Relaxed structures: CdI2

The amount of S in a sheet of strained CdI2 was varied, by putting it in place of one I atom in cells of 36, 21 and 12 atoms. In each cell the atoms relaxed at a fixed lattice.

A sheet of CdI2, under +1% of biaxial strain in its plane, relaxed in PBEsol (GPAW):
3
Lattice="4.2597 0 0 -2.1299 3.689 0 0 0 16.4641" pbc="T T F"
I 0 2.459 6.547
Cd 0 0 8.232
I 2.13 1.23 9.917

A sheet of CdI2, under +1% of biaxial strain in its plane, relaxed in r2SCAN (VASP):
3
Lattice="4.2597 0 0 -2.1299 3.689 0 0 0 16.4641" pbc="T T F"
I 0 2.459 6.502
Cd 0 0 8.232
I 2.13 1.23 9.963

S substituting for I in a sheet of CdI2, under +1% of biaxial strain in its plane, 4.17% S, spin-polarized, relaxed in PBEsol (GPAW):
36
Lattice="0 14.756 0 -12.7791 -7.378 0 0 0 16.4641" pbc="T T F"
I -8.442 -4.874 6.468
I -0.077 2.504 6.468
I -10.649 6.059 6.468
I -10.649 -1.262 6.593
I -6.371 -1.214 6.588
I -2.102 -1.214 6.593
I -8.515 2.435 6.588
I -4.283 2.467 6.588
I -6.418 6.165 6.593
I -2.148 6.164 6.588
I -4.237 9.845 6.588
I -0.005 9.813 6.588
Cd -12.735 -7.352 8.221
Cd -10.649 -3.74 8.221
Cd -8.564 7.404 8.221
Cd -6.378 -3.683 8.252
Cd -8.517 -0.022 8.282
Cd -4.242 0.013 8.282
Cd -10.649 3.676 8.252
Cd -6.41 3.698 8.282
Cd -2.141 3.695 8.252
Cd -4.277 7.391 8.282
Cd -0.002 7.356 8.282
Cd -2.11 11.076 8.282
S -10.649 -6.148 9.156
I -12.77 -2.501 9.933
I -8.529 -2.501 9.933
I -2.089 1.242 9.933
I -12.748 4.947 9.933
I -8.551 4.947 9.933
I -6.43 8.62 9.933
I -4.249 -2.453 9.952
I -10.649 1.218 9.952
I -6.39 1.23 9.962
I -4.27 4.925 9.952
I -2.13 8.608 9.962

S substituting for I in a sheet of CdI2, under +1% of biaxial strain in its plane, 7.14% S, spin-polarized, relaxed in PBEsol (GPAW):
21
Lattice="-2.1299 11.067 0 -8.5194 -7.378 0 0 0 16.4641" pbc="T T F"
I -8.601 -4.875 6.504
I -8.517 2.367 6.504
I -6.311 6.197 6.504
I -6.368 -1.272 6.621
I -2.104 -1.189 6.621
I -4.307 2.461 6.621
I -2.13 6.148 6.597
Cd -6.389 -3.741 8.259
Cd -8.508 -0.022 8.284
Cd -4.26 0 8.321
Cd -10.604 3.716 8.259
Cd -6.435 3.715 8.259
Cd -2.154 3.69 8.284
Cd -4.246 7.398 8.284
S -8.519 4.919 9.193
I -8.516 -2.496 9.954
I -4.265 -2.486 9.965
I -6.41 1.248 9.965
I -2.104 1.238 9.965
I -4.294 4.934 9.954
I -2.1 8.629 9.954

S substituting for I in a sheet of CdI2, under +1% of biaxial strain in its plane, 12.5% S, spin-polarized, relaxed in PBEsol (GPAW):
12
Lattice="8.5194 0 0 -4.2597 7.378 0 0 0 16.4641" pbc="T T F"
I -0.057 2.493 6.543
I 4.317 2.493 6.543
I -2.13 6.082 6.543
I 2.13 6.148 6.692
Cd 0.039 0.023 8.319
Cd 4.22 0.023 8.319
Cd 2.13 3.644 8.319
Cd -2.13 3.689 8.306
S 2.13 1.23 9.248
I 6.39 1.24 9.984
I -0.009 4.913 9.984
I 4.269 4.913 9.984

S substituting for I in a sheet of CdI2, under +1% of biaxial strain in its plane, 12.5% S, spin-polarized, relaxed in r2SCAN (VASP):
12
Lattice="8.5194 0 0 -4.2597 7.378 0 0 0 16.4641" pbc="T T F"
I -0.026 2.475 6.512
I 4.286 2.475 6.512
I -2.13 6.118 6.512
I 2.13 6.148 6.623
Cd 0.014 0.008 8.317
Cd 4.246 0.008 8.317
Cd -2.13 3.689 8.266
Cd 2.13 3.673 8.317
S 2.13 1.23 9.312
I 6.39 1.247 10.032
I -0.015 4.91 10.032
I 4.274 4.91 10.032
